Crystal record: Eu3Au3Sb4 (I-43d)

The starting structure is that of La3Au3Sb4 (I-43d), with La replaced by Eu.

VASP relaxed the atoms and the lattice in PBE+U, with PBE PAW potentials (Sb, Eu, Au), a 520 eV cutoff, Gaussian smearing of 0.1 eV, U = 6 eV on Eu f and 4×4×4 k-points along the computed cell's own vectors. The spins are collinear and spin–orbit coupling is left out, so no moment has an orbital part. An atom's moment is the part within a sphere round it, so the atoms' moments needn't add up to the cell's. In a test, a search of spin orders like the one below ended with antiparallel spins for three in four known antiferromagnets, and with parallel ones for seven in eight ferromagnets.

Computing times, on virtual CPUs of a shared server
Method | k-points | Work | Runs | Total CPU time
PBE+U (VASP) | 4×4×4 | 1 cell of 20 atoms, relaxed | 7 | 52 h
A total includes any relaxation, mostly from another method's geometry, and further runs for band edges, spin states, other properties or references, whose cells and meshes can differ.

The PBE+U formation energy is against the pure elements, each relaxed by the same method, and has no fitted corrections. In a test on known compounds, such values lay typically 0.05 eV per atom from measured enthalpies, and over 0.18 in one case of ten. It doesn't show whether the crystal is stable against other compounds.

The crystal is cubic (I-43d). Its 20-atom cell in fractional coordinates:
a, b, c = 8.943, 8.943, 8.943 Å; α, β, γ = 109.47°, 109.47°, 109.47°
Sb 0.6578 0.5 0
Sb 0.5 0 0.6578
Sb 0 0.6578 0.5
Sb 0.8422 0.8422 0.8422
Sb 0.5 0 0.1578
Sb 0.1578 0.5 0
Sb 0 0.1578 0.5
Sb 0.3422 0.3422 0.3422
Eu 0.875 0.25 0.125
Eu 0.625 0.75 0.375
Eu 0.25 0.125 0.875
Eu 0.75 0.375 0.625
Eu 0.125 0.875 0.25
Eu 0.375 0.625 0.75
Au 0.375 0.25 0.625
Au 0.125 0.75 0.875
Au 0.25 0.625 0.375
Au 0.75 0.875 0.125
Au 0.625 0.375 0.25
Au 0.875 0.125 0.75

Spin moments in μB, in the same order of atoms:
PBE+U: 0.00 0.00 0.00 0.00 0.00 0.00 0.00 0.00 6.72 6.72 6.71 −6.71 −6.72 −6.72 0.00 0.00 0.00 0.00 0.00 0.00

Net spin moment of the 20-atom cell: PBE+U gives 0.00 μB
Formation energy: PBE+U gives −0.698 eV/atom
Volume: PBE+U gives 27.53 Å³ per atom

In PBE+U the state given has antiparallel spins that cancel, and no gap or one of under 0.1 eV. Its spins started with sizes of 7 μB on Eu. The crystal was first relaxed from a start with parallel spins, and two other patterns of signs were then tried at that geometry. The lower lay 5 meV per atom of Eu below the first state, so it was relaxed in its turn and is the one given. The first had parallel spins, with a net moment of 41.83 μB for this cell. So small a difference leaves the true order open. The relaxation kept the symmetry of the atoms and their starting spins. Any distortions of under 0.02 Å were then averaged out.